Monoclinic Ca2SnSeS2 from first principles

Ca2SnSeS2 was derived from Sr2SnS3 (C2/c) by replacing Sr by Ca, then replacing 33.3% of the S by Se in an ordered pattern.

Method
Structure relaxed by r2SCAN in a DFT program. Also run on that structure: the hybrid HSE06. Relaxed separately: PBEsol.

Computing times, on virtual CPUs of a shared AMD EPYC server
Method | k-points | One run
r2SCAN | 4×4×4 | 1.9 min on 1 CPU
PBEsol | 4×4×4 | 58 s on 1 CPU
HSE06 | 2×3×3 | 78 s on 1 CPU
One run is the wall time to compute the 12-atom cell from scratch, at fixed geometry with those k-points, plus any analysis of its bands, orbitals and charges, which differs between methods.

The formation energy's elemental references include the S8 molecule.

Properties
Method | Band gap (eV) | Formation energy (eV/atom) | Volume per atom (Å³) | Mean static permittivity
r2SCAN | 1.58 | −1.727 | 24.81 | n/a
HSE06 | 1.86 | n/a | n/a | n/a
PBEsol | 1.30 | −1.569 | 24.00 | 46.1

In r2SCAN the gap is nearly direct in this ordered cell; the valence edge is mainly S p, Sn s and Se p; the conduction edge is mainly Sn p.

Stability
At 0 K, r2SCAN finds it unstable, with imaginary vibration at the zone centre (down to 52i cm⁻¹), though PBEsol finds no imaginary vibration at the zone centre. Its r2SCAN energy of mixing from Ca2SnS3 and Ca2SnSe3 in the Immm structure is +8 meV/atom.

Structure
The crystal is monoclinic (C2). Its primitive cell in POSCAR format:
Ca2SnSeS2
1.0
1.2988 5.8224 -3.9036
-1.2985 5.8217 3.9027
5.2482 2.9109 3.9135
Se S Ca Sn
2 4 4 2
Direct
0.75 0.2487 0.0026
0.25 0.0816 0.3368
0.25 0.7501 0.9999
0.75 0.5761 0.3478
0.75 0.9243 0.6514
0.25 0.4199 0.6603
0.9984 0.821 0.3375
0.5016 0.3414 0.3375
0.5008 0.6662 0.6692
0.9992 0.1646 0.6692
0.001 0.5103 0.9939
0.499 0.9958 0.9939